Relaxed structures: In4PAs3

Hydrostatic pressure was applied to In4PAs3. The atoms and the lattice relaxed at each pressure.

In4PAs3 (R3m), at 1 GPa, relaxed in PBEsol (VASP):
{"group": "R3m", "cell": {"a": 4.248, "c": 41.581}, "sites": [["As", "3a", 0, 0, 0.251], ["As", "3a", 0, 0, 0.4999], ["As", "3a", 0, 0, 0.7488], ["In", "3a", 0, 0, 0.1881], ["In", "3a", 0, 0, 0.4369], ["In", "3a", 0, 0, 0.6857], ["In", "3a", 0, 0, 0.9392], ["P", "3a", 0, 0, 0.0003]]}

In4PAs3 (R3m), at 2 GPa, relaxed in PBEsol (VASP):
{"group": "R3m", "cell": {"a": 4.226, "c": 41.37}, "sites": [["As", "3a", 0, 0, 0.2512], ["As", "3a", 0, 0, 0.5001], ["As", "3a", 0, 0, 0.749], ["In", "3a", 0, 0, 0.0607], ["In", "3a", 0, 0, 0.3143], ["In", "3a", 0, 0, 0.5631], ["In", "3a", 0, 0, 0.8119], ["P", "3a", 0, 0, 0.9997]]}

In4PAs3 (R3m), at 4 GPa, relaxed in PBEsol (VASP):
{"group": "R3m", "cell": {"a": 4.187, "c": 40.97}, "sites": [["As", "3a", 0, 0, 0.2513], ["As", "3a", 0, 0, 0.5001], ["As", "3a", 0, 0, 0.749], ["In", "3a", 0, 0, 0.0607], ["In", "3a", 0, 0, 0.3143], ["In", "3a", 0, 0, 0.5631], ["In", "3a", 0, 0, 0.8119], ["P", "3a", 0, 0, 0.9996]]}
